Relaxed structures: Mg2CdZnO4

In Mg2CdZnO4, every Mg atom was replaced by Cu, Ge, Sn or Hg. Each began in the structure of Mg2CdZnO4, and the atoms and the lattice relaxed within its symmetry.

Mg2CdZnO4 (Cmmm), relaxed in r2SCAN (VASP):
{"group": "Cmmm", "cell": {"a": 6.205, "b": 8.783, "c": 3.087}, "sites": [["Cd", "2a", 0, 0, 0], ["Mg", "4f", 0.25, 0.25, 0.5], ["O", "4h", 0.2303, 0.5, 0.5], ["O", "4i", 0, 0.2571, 0], ["Zn", "2b", 0, 0.5, 0]]}

Mg2CdZnO4 (Cmmm), relaxed in LDA (SIESTA):
{"group": "Cmmm", "cell": {"a": 6.136, "b": 8.672, "c": 3.055}, "sites": [["Cd", "2a", 0, 0, 0], ["Mg", "4f", 0.25, 0.25, 0.5], ["O", "4h", 0.23, 0.5, 0.5], ["O", "4i", 0, 0.2574, 0], ["Zn", "2b", 0, 0.5, 0]]}

CdCu2ZnO4 (Cmmm), unstable to distortion according to a learned potential, relaxed in PBEsol (GPAW):
{"group": "Cmmm", "cell": {"a": 6.18, "b": 8.678, "c": 3.064}, "sites": [["Cd", "2a", 0, 0, 0], ["Cu", "4f", 0.25, 0.25, 0.5], ["O", "4h", 0.2303, 0.5, 0.5], ["O", "4i", 0, 0.2601, 0], ["Zn", "2b", 0, 0.5, 0]]}

CdCu2ZnO4 (Cmmm), unstable to distortion according to a learned potential, relaxed in LDA (SIESTA):
{"group": "Cmmm", "cell": {"a": 6.095, "b": 8.569, "c": 3.027}, "sites": [["Cd", "2a", 0, 0, 0], ["Cu", "4f", 0.25, 0.25, 0.5], ["O", "4h", 0.2292, 0.5, 0.5], ["O", "4i", 0, 0.2602, 0], ["Zn", "2b", 0, 0.5, 0]]}

CdGe2ZnO4 (Cmmm), unstable to distortion according to a learned potential, relaxed in PBEsol (GPAW):
{"group": "Cmmm", "cell": {"a": 6.505, "b": 9.162, "c": 3.225}, "sites": [["Cd", "2a", 0, 0, 0], ["Ge", "4f", 0.25, 0.25, 0.5], ["O", "4h", 0.2314, 0.5, 0.5], ["O", "4i", 0, 0.26, 0], ["Zn", "2b", 0, 0.5, 0]]}

CdGe2ZnO4 (Cmmm), unstable to distortion according to a learned potential, relaxed in LDA (SIESTA):
{"group": "Cmmm", "cell": {"a": 6.447, "b": 9.099, "c": 3.206}, "sites": [["Cd", "2a", 0, 0, 0], ["Ge", "4f", 0.25, 0.25, 0.5], ["O", "4h", 0.2308, 0.5, 0.5], ["O", "4i", 0, 0.2609, 0], ["Zn", "2b", 0, 0.5, 0]]}

CdSn2ZnO4 (Cmmm), unstable to distortion according to a learned potential, relaxed in PBEsol (GPAW):
{"group": "Cmmm", "cell": {"a": 6.961, "b": 9.523, "c": 3.412}, "sites": [["Cd", "2a", 0, 0, 0], ["O", "4h", 0.2219, 0, 0.5], ["O", "4i", 0, 0.2999, 0], ["Sn", "4f", 0.25, 0.25, 0.5], ["Zn", "2b", 0, 0.5, 0]]}

CdSn2ZnO4 (Cmmm), unstable to distortion according to a learned potential, relaxed in LDA (SIESTA):
{"group": "Cmmm", "cell": {"a": 6.75, "b": 9.578, "c": 3.379}, "sites": [["Cd", "2a", 0, 0, 0], ["O", "4h", 0.2315, 0, 0.5], ["O", "4i", 0, 0.2987, 0], ["Sn", "4f", 0.25, 0.25, 0.5], ["Zn", "2b", 0, 0.5, 0]]}

CdHg2ZnO4 (Cmmm), unstable to distortion according to a learned potential, relaxed in PBEsol (GPAW):
{"group": "Cmmm", "cell": {"a": 6.639, "b": 9.424, "c": 3.343}, "sites": [["Cd", "2a", 0, 0, 0], ["Hg", "4f", 0.25, 0.25, 0.5], ["O", "4h", 0.2383, 0, 0.5], ["O", "4i", 0, 0.2921, 0], ["Zn", "2b", 0, 0.5, 0]]}

CdHg2ZnO4 (Cmmm), unstable to distortion according to a learned potential, relaxed in LDA (SIESTA):
{"group": "Cmmm", "cell": {"a": 6.453, "b": 9.359, "c": 3.278}, "sites": [["Cd", "2a", 0, 0, 0], ["Hg", "4f", 0.25, 0.25, 0.5], ["O", "4h", 0.2493, 0, 0.5], ["O", "4i", 0, 0.2884, 0], ["Zn", "2b", 0, 0.5, 0]]}
